Crystal record: Mg2HgZnSe4 (P4mm)

This crystal was built from Mg2CdZnO4 (P4mm; itself made from Mg3ZnO4 by substitution) by replacing Cd by Hg, then replacing O by Se.

Structure relaxed by PBEsol in a DFT program. Relaxed separately: the machine-learned potential MACE-MPA-0 and r2SCAN.

Computing times, on virtual CPUs of a shared Intel Xeon (Granite Rapids) server
Method | k-points | One run
PBEsol | 11×11×3 | 2 min on 1 CPU
r2SCAN | 11×11×3 | 64 s on 1 CPU
MACE-MPA-0 | n/a | under 1 s on 1 CPU
One run is the wall time to compute the 8-atom cell from scratch, at fixed geometry with those k-points, plus any analysis of its bands, orbitals and charges, which differs between methods.

A machine-learned potential finds that this structure, once disturbed, distorts and gains at least 48 meV per atom. The density of states is a broadened average over interpolated bands, and can be 20% or more from the value at the Fermi level itself.

The crystal is tetragonal (P4mm). Its primitive cell in POSCAR format:
Mg2HgZnSe4
1.0
3.7834 0 0
0 3.7834 0
0 0 11.9004
Se Mg Zn Hg
4 2 1 1
Direct
0 0 0.2395
0.5 0.5 0.005
0 0 0.7283
0.5 0.5 0.4741
0 0 0.4994
0.5 0.5 0.252
0 0 0.0335
0.5 0.5 0.7682

Formation energy (eV/atom): PBEsol gives −0.719, MACE-MPA-0 gives −0.731
Volume per atom (Å³): PBEsol gives 21.29, MACE-MPA-0 gives 23.07, r2SCAN gives 22.41
Density of states at E_F (states/eV per atom): PBEsol gives 0.11, r2SCAN gives 0.10
Highest phonon at Γ (cm⁻¹): PBEsol gives 229, MACE-MPA-0 gives 241, r2SCAN gives 265

It has no band gap in PBEsol, and the states at the Fermi level are mainly Se p.

At 0 K, PBEsol finds it unstable, with imaginary vibration at the zone centre (down to 45i cm⁻¹).